Crystal record: MnFe4Pt2Ni3 (Pm)

The starting structure is that of NiFe (P4/mmm), with 1/5 of the Fe replaced by Mn and 2/5 of the Ni replaced by Pt in one ordered arrangement.

PBE: plane-wave DFT (VASP), gave the structure
MACE-MPA-0: machine-learned potential, relaxed for itself

Computing times, on virtual CPUs of a shared server
Method | k-points | One run
PBE (VASP) | 5×12×4 | 3.1 min on 12 CPUs
MACE-MPA-0 | n/a | under 1 s on 1 CPU
One run is the wall time to compute the 10-atom cell from scratch, at fixed geometry with those k-points, plus any analysis of its bands, orbitals and charges, which differs between methods.

The density of states is a broadened average over interpolated bands, and can be 20% or more from the value at the Fermi level itself. The formation energy's elemental references include antiferromagnetic fcc Mn. The spins were started parallel, and another order may lie lower. The k-mesh alone can make changes of about 3% in the density of states, so its trend here is hardly resolved.

data_MnFe4Pt2Ni3
_symmetry_space_group_name_H-M 'Pm'
_symmetry_Int_Tables_number 6
_cell_length_a 6.356
_cell_length_b 2.666
_cell_length_c 7.719
_cell_angle_alpha 90
_cell_angle_beta 104.83
_cell_angle_gamma 90
loop_
_atom_site_label
_atom_site_fract_x
_atom_site_fract_y
_atom_site_fract_z
Mn1 0.6162 0 0.8091
Fe1 0.9995 0 0.0095
Fe2 0.3971 0 0.1972
Fe3 0.8091 0 0.3977
Fe4 0.1788 0 0.5871
Ni1 0.0945 0.5 0.2961
Ni2 0.9013 0.5 0.7002
Ni3 0.7069 0.5 0.1081
Pt1 0.4984 0.5 0.4992
Pt2 0.2982 0.5 0.8958

At 0 K, MACE-MPA-0 finds no imaginary vibration in a supercell of 80 atoms.

Formation energy (eV/atom): PBE gives −0.115, MACE-MPA-0 gives −0.117
Spin moment per atom (μB): PBE gives 1.70
Volume per atom (Å³): PBE gives 12.65, MACE-MPA-0 gives 12.76
Bulk modulus (GPa): MACE-MPA-0 gives 182
Density of states at E_F (states/eV per atom): PBE gives 0.70

It has no band gap in PBE, and the states at the Fermi level are mainly Fe d and Ni d.